Relaxed structures: LiTaO3

In LiTaO3, every Li atom was replaced by Na or Ag. Each began in the structure of LiTaO3, and the atoms and the lattice relaxed within its symmetry.

LiTaO3 (R-3), relaxed in r2SCAN:
{"group": "R-3", "cell": {"a": 5.213, "c": 14.244}, "sites": [["Li", "6c", 0, 0, 0.1415], ["O", "18f", 0.0162, 0.6367, 0.9226], ["Ta", "6c", 0, 0, 0.3522]]}

LiTaO3 (R-3), relaxed in r2SCAN+D3(BJ):
{"group": "R-3", "cell": {"a": 5.194, "c": 14.105}, "sites": [["Li", "6c", 0, 0, 0.1416], ["O", "18f", 0.0169, 0.6385, 0.922], ["Ta", "6c", 0, 0, 0.3526]]}

NaTaO3 (R-3), relaxed in r2SCAN:
{"group": "R-3", "cell": {"a": 5.335, "c": 15.607}, "sites": [["Na", "6c", 0, 0, 0.1413], ["O", "18f", 0.0114, 0.3974, 0.9283], ["Ta", "6c", 0, 0, 0.348]]}

NaTaO3 (R-3), relaxed in r2SCAN+D3(BJ):
{"group": "R-3", "cell": {"a": 5.321, "c": 15.444}, "sites": [["Na", "6c", 0, 0, 0.1412], ["O", "18f", 0.0119, 0.6152, 0.9276], ["Ta", "6c", 0, 0, 0.3484]]}

AgTaO3 (R-3), relaxed in r2SCAN:
{"group": "R-3", "cell": {"a": 5.355, "c": 16.427}, "sites": [["Ag", "6c", 0, 0, 0.1397], ["O", "18f", 0.0099, 0.3973, 0.9323], ["Ta", "6c", 0, 0, 0.3453]]}

AgTaO3 (R-3), relaxed in PBEsol:
{"group": "R-3", "cell": {"a": 5.335, "c": 16.234}, "sites": [["Ag", "6c", 0, 0, 0.1394], ["O", "18f", 0.0105, 0.3939, 0.9316], ["Ta", "6c", 0, 0, 0.3451]]}

AgTaO3 (R-3), relaxed in r2SCAN+D3(BJ):
{"group": "R-3", "cell": {"a": 5.344, "c": 16.264}, "sites": [["Ag", "6c", 0, 0, 0.1393], ["O", "18f", 0.0102, 0.3971, 0.9316], ["Ta", "6c", 0, 0, 0.3455]]}
